Relaxed structures: SiGe

The amount of Mn in strained SiGe was varied, by putting it in place of one Si atom (next to 1 Ge and 3 Si) in cells of 32, 16 and 8 atoms. In each cell the atoms and the lattice normal to the strained plane relaxed.

SiGe (R3m), under +2.4% of biaxial strain in the (0001) plane ({111} on the underlying cubic axes), relaxed in PBEsol (GPAW):
{"group": "R3m", "cell": {"a": 8.044, "c": 9.536}, "sites": [["Ge", "3a", 0, 0, 0.2507], ["Ge", "9b", 0.0041, 0.5021, 0.5007], ["Si", "3a", 0, 0, 0.5036], ["Si", "9b", 0.0042, 0.5021, 0.2479]]}

Mn substituting for Si (next to 1 Ge and 3 Si) in SiGe (R3m), under +2.4% of biaxial strain in the (0001) plane ({111} on the underlying cubic axes), 6.25% Mn, spin-polarized, relaxed in PBEsol (GPAW):
{"group": "R3m", "cell": {"a": 16.089, "c": 9.475}, "sites": [["Ge", "3a", 0, 0, 0.2667], ["Ge", "9b", 0.0007, 0.5004, 0.2495], ["Ge", "9b", 0.0837, 0.1673, 0.1696], ["Ge", "9b", 0.1644, 0.0822, 0.8305], ["Ge", "18c", 0.0828, 0.4136, 0.1669], ["Mn", "3a", 0, 0, 0.5219], ["Si", "9b", 0.0004, 0.5002, 0.504], ["Si", "9b", 0.0838, 0.1675, 0.914], ["Si", "9b", 0.1679, 0.084, 0.5745], ["Si", "18c", 0.0856, 0.4158, 0.9138]]}

Mn substituting for Si (next to 1 Ge and 3 Si) in SiGe (R3m), under +2.4% of biaxial strain in the (0001) plane ({111} on the underlying cubic axes), 12.5% Mn, spin-polarized, relaxed in PBEsol (GPAW):
{"group": "R3m", "cell": {"a": 8.044, "c": 18.918}, "sites": [["Ge", "3a", 0, 0, 0.3755], ["Ge", "3a", 0, 0, 0.8688], ["Ge", "9b", 0.0035, 0.5017, 0.25], ["Ge", "9b", 0.0037, 0.5019, 0.7504], ["Mn", "3a", 0, 0, 0.7409], ["Si", "3a", 0, 0, 0.2487], ["Si", "9b", 0.0042, 0.5021, 0.8771], ["Si", "9b", 0.1667, 0.3334, 0.7112]]}

Mn substituting for Si (next to 1 Ge and 3 Si) in SiGe (R3m), under +2.4% of biaxial strain in the (0001) plane ({111} on the underlying cubic axes), 25% Mn, spin-polarized, relaxed in PBEsol (GPAW):
{"group": "R3m", "cell": {"a": 8.044, "c": 9.284}, "sites": [["Ge", "3a", 0, 0, 0.2696], ["Ge", "9b", 0.167, 0.3339, 0.8292], ["Mn", "3a", 0, 0, 0.5307], ["Si", "9b", 0.1688, 0.3376, 0.5706]]}
